Monoclinic Na4SiGeSO5 from first principles

This crystal was built from Li2SiO3 (Cmc21) by replacing Li by Na, then replacing 50% of the Si by Ge in an ordered pattern, then replacing 16.7% of the O by S in an ordered pattern.

PBE: plane-wave DFT, gave the structure
PBEsol0: hybrid DFT, at the PBE geometry
SevenNet-l3i5: machine-learned potential, relaxed for itself

Computing times, on virtual CPUs of a shared Intel Xeon (Granite Rapids) server
Method | k-points | One run
PBE | 5×5×5 | 2.7 min on 1 CPU
r2SCAN | 5×5×5 | 1.9 min on 1 CPU
PBEsol0 | 3×3×3 | 7.2 min on 1 CPU
SevenNet-l3i5 | n/a | under 1 s on 1 CPU
One run is the wall time to compute the 12-atom cell from scratch, at fixed geometry with those k-points, plus any analysis of its bands, orbitals and charges, which differs between methods.

The PBEsol0 k-mesh misses a band edge, which was reached by a step of 0.09 eV along the PBE bands. The formation energy's elemental references include the S8 molecule.

The crystal is monoclinic (Cm). Its primitive cell in extended XYZ format, in Å:
12
Lattice="5.3175 -3.2074 0.1201 5.3175 3.2074 -0.1201 0 -0.1913 5.5782" pbc="T T T"
Na 7.352 0.722 2.626
Na 3.565 -1.175 5.513
Na 7.07 -1.175 5.513
Na 3.283 0.722 2.626
S 5.318 2.326 3.485
O 3.816 1.328 0.47
O 6.819 1.328 0.47
O 5.317 -2.521 1.142
O 3.944 -1.354 3.19
O 6.691 -1.354 3.19
Ge 5.318 2.166 0.166
Si 5.318 -2.082 2.793

Band gap (eV): PBE gives 2.80, PBEsol0 gives 4.88
Formation energy (eV/atom): PBE gives −1.804, SevenNet-l3i5 gives −1.814
Volume per atom (Å³): PBE gives 15.84, SevenNet-l3i5 gives 15.76
Bulk modulus (GPa): SevenNet-l3i5 gives 46

In PBE the gap is indirect; the valence edge is mainly O p and S p.

At 0 K, SevenNet-l3i5 finds no imaginary vibration at the zone centre. Its PBE energy of mixing from Na4SiGeO6 and Na4SiGeS6 in the Cm structure is +62 meV/atom.